Zn5Al3 (F222)

This crystal was modelled from Mg5Al3 (C2; itself made from Mg by substitution) by replacing Mg by Zn.

Method
Structure relaxed by LDA in the program GPAW. Relaxed separately: the machine-learned potential PET-OMat-S.

Computing times, on virtual CPUs of a shared server
Method | k-points | One run
LDA (GPAW) | 8×8×7 | 6.5 min on 6 CPUs
PET-OMat-S | n/a | under 1 s on 1 CPU
One run is the wall time to compute the 8-atom cell from scratch, at fixed geometry with those k-points, plus any analysis of its bands, orbitals and charges, which differs between methods.

The density of states is a broadened average over interpolated bands, and can be 20% or more from the value at the Fermi level itself. In a related crystal, the density of states at E_F still moved on a denser k-mesh.

Structure
The crystal is orthorhombic (F222). Its primitive cell in JSON:
{"lattice_angstrom": [[2.6343, -3.8806, -0.5633], [2.6343, 3.8806, -0.5633], [-1.4757, 0.0, 5.9818]], "species": ["Zn", "Zn", "Zn", "Zn", "Zn", "Al", "Al", "Al"], "fractional": [[0.749, 0.749, 0.4981], [0.8724, 0.3724, 0.7447], [0.5, 0.5, 0.0], [0.6276, 0.1276, 0.2553], [0.251, 0.251, 0.5019], [0.0, 0.0, 0.0], [0.3749, 0.8749, 0.7499], [0.1251, 0.6251, 0.2501]]}

Stability
At 0 K, PET-OMat-S finds no imaginary vibration in a supercell of 64 atoms. In LDA it is unstable against its elements.

Properties
Method | Formation energy (eV/atom) | Volume per atom (Å³) | Bulk modulus (GPa) | Density of states at E_F (states/eV per atom)
LDA | 0.033 | 14.48 | n/a | 0.33
PET-OMat-S | 0.025 | 15.75 | 63 | n/a

It has no band gap in LDA.